Crystal record: NdSn2Pb (P4/mmm)

NdSn2Pb was modelled from LaPb3 (Pm-3m) by replacing 66.7% of the Pb by Sn in an ordered pattern, then replacing La by Nd.

The geometry is from PBE (VASP, 500 eV cutoff) under symmetry constraints. Single-point runs followed with LAK (VASP) and all-electron LDA (FLEUR). Values from the machine-learned potential PET-OMat-S follow a separate relaxation.

Computing times, on virtual CPUs of a shared server
Method | k-points | One run
PBE (VASP) | 8×8×8 | not given
LDA (FLEUR) | 8×8×8 | 11 min on 2 CPUs
LAK (VASP) | 8×8×8 | not given
PET-OMat-S | n/a | under 1 s on 1 CPU
One run is the wall time to compute the 4-atom cell from scratch, at fixed geometry with those k-points, plus any analysis of its bands, orbitals and charges, which differs between methods.

The density of states is a broadened average over interpolated bands, and can be 20% or more from the value at the Fermi level itself. PBE: Without U the 4f levels lie too near the Fermi level. LAK: Without U the 4f levels lie too near the Fermi level. LDA: The open 4f shell is treated as ordinary bands, which puts it at or too near the Fermi level, so gaps aren't realistic. The Fermi velocity is from interpolated bands, which at times puts it 10 to 20% too low. The spins were started parallel, and another order may lie lower.

The crystal is tetragonal (P4/mmm). Its primitive cell in fractional coordinates:
a, b, c = 4.837, 4.811, 4.837 Å; α, β, γ = 90°, 90°, 90°
Nd 0 0 0
Sn 0 0.5 0.5
Sn 0.5 0.5 0
Pb 0.5 0 0.5

Property | Method and value
Formation energy (eV/atom) | PBE gives −0.491, PET-OMat-S gives −0.452
Spin moment per atom (μB) | PBE gives 0.89, LAK gives 0.92, LDA gives 0.90
Volume per atom (Å³) | PBE gives 28.14, PET-OMat-S gives 28.34
Bulk modulus (GPa) | PET-OMat-S gives 50
Density of states at E_F (states/eV per atom) | PBE gives 1.75, LAK gives 0.91, LDA gives 3.87
Mean Fermi velocity (10⁵ m/s) | PBE gives 1.8, LAK gives 2.9, LDA gives 0.8

It has no band gap in PBE, and the states at the Fermi level are mainly Nd f. With 11×11×11 k-points in place of 8×8×8, PBE gives a mean Fermi velocity of 2.1 × 10⁵ m/s.

At 0 K, PET-OMat-S finds no imaginary vibration in a supercell of 32 atoms.